In2B2N3P (P3m1)

This crystal was modelled from Ga2B2N3P (P3m1; itself made from BN by substitution) by replacing Ga by In.

How was it computed?
We optimised the atoms and lattice with plane-wave PBE+D3(BJ) in Quantum ESPRESSO, keeping the symmetry.

Computing times, on virtual CPUs of a shared server
Method | k-points | One run
PBE+D3(BJ) (Quantum ESPRESSO) | 17×17×3 | 3.5 min on 8 CPUs
r2SCAN+rVV10 (VASP) | 17×17×3 | not given
One run is the wall time to compute the 8-atom cell from scratch, at fixed geometry with those k-points, plus any analysis of its bands, orbitals and charges, which differs between methods.

A machine-learned potential finds that this structure, once disturbed, distorts and gains at least 600 meV per atom. The density of states is a broadened average over interpolated bands, and can be 20% or more from the value at the Fermi level itself. The formation energy's elemental references include orthorhombic P.

Where are the atoms?
The crystal is trigonal, P3m1 (No. 156), with a = 2.700 Å, c = 16.648 Å. Its sites are B 1b (1/3, 2/3, 0.4192), 1b (1/3, 2/3, 0.6153); N 1c (2/3, 1/3, 0.4181), 1a (0, 0, 0.6137), 1c (2/3, 1/3, 0.7932); P 1a (0, 0, 0.0451); In 1b (1/3, 2/3, 0.2095), 1b (1/3, 2/3, 0.8859).

What does the calculation predict?
Method | Formation energy (eV/atom) | Volume per atom (Å³) | Density of states at E_F (states/eV per atom)
PBE+D3(BJ) | 0.291 | 13.14 | 0.28

It has no band gap in PBE+D3(BJ).

What is known of its stability?
In PBE+D3(BJ) it is unstable against its elements.